Computed properties of CdSnAsP (Ama2)

This crystal was derived from CdSnAs2 (P-4m2) by replacing 50% of the As by P in an ordered pattern, then rearranging the As and P atoms into a pattern of space group C2.

Structure relaxed by r2SCAN in the program VASP. Also run on that structure: the hybrid HSE06 (VASP). Relaxed separately: PBEsol (VASP) and the machine-learned potential PET-OMat-S.

Computing times, on virtual CPUs of a shared Intel Xeon server
Method | k-points | One run
r2SCAN (VASP) | 5×5×4 | not given
r2SCAN (GPAW) | 5×5×4 | 20 min on 8 CPUs
PBEsol (VASP) | 5×5×4 | not given
HSE06 (VASP) | 6×6×4 | not given
PET-OMat-S | n/a | under 1 s on 1 CPU
One run is the wall time to compute the 16-atom cell from scratch, at fixed geometry with those k-points, plus any analysis of its bands, orbitals and charges, which differs between methods. HSE06 (VASP) takes its exact exchange from every second k-point along each axis.

The formation energy's elemental references include orthorhombic P.

Method | Band gap (eV) | Formation energy (eV/atom) | Volume per atom (Å³) | Bulk modulus (GPa)
r2SCAN | 0.00 | −0.157 | 26.86 | n/a
HSE06 | 0.28 | n/a | n/a | n/a
PBEsol | 0.00 | −0.060 | 26.47 | n/a
PET-OMat-S | n/a | −0.096 | 27.81 | 49

It has no band gap in r2SCAN.

At 0 K, PET-OMat-S finds no imaginary vibration at the zone centre. In r2SCAN another ordering, of space group C2, lies 2 meV/atom lower.

The crystal is orthorhombic (Ama2). Its primitive cell in extended XYZ format, in Å:
16
Lattice="4.1961 0 6.1032 -4.1961 0 6.1032 0 -8.3899 0" pbc="T T T"
P -0.013 -2.097 7.667
P 0.013 -6.292 1.563
P -2.098 -4.195 4.527
P -2.098 0 4.527
As -0.011 -6.292 7.595
As 0.011 -2.097 1.492
As 2.098 0 4.626
As 2.098 -4.195 4.626
Cd -4.116 -8.312 6.102
Cd -0.08 -4.117 6.102
Cd -0.08 -0.078 6.102
Cd -4.116 -4.273 6.102
Sn 2.067 -2.097 9.148
Sn 2.069 -6.292 3.058
Sn -2.067 -6.292 3.044
Sn -2.069 -2.097 9.161

Cd has 2 As at 2.63 to 2.64 and 2 P at 2.56 Å.